Relaxed structures: AgInO2

In AgInO2, every Ag atom was replaced by Cu or Au. Each began in the structure of AgInO2, and the atoms and the lattice relaxed within its symmetry.

AgInO2 (R-3m), relaxed in r2SCAN+rVV10 (VASP):
{"group": "R-3m", "cell": {"a": 3.275, "c": 18.924}, "sites": [["Ag", "3a", 0, 0, 0], ["In", "3b", 0, 0, 0.5], ["O", "6c", 0, 0, 0.1096]]}

AuInO2 (R-3m), relaxed in r2SCAN+rVV10 (VASP):
{"group": "R-3m", "cell": {"a": 3.307, "c": 18.57}, "sites": [["Au", "3a", 0, 0, 0], ["In", "3b", 0, 0, 0.5], ["O", "6c", 0, 0, 0.1103]]}
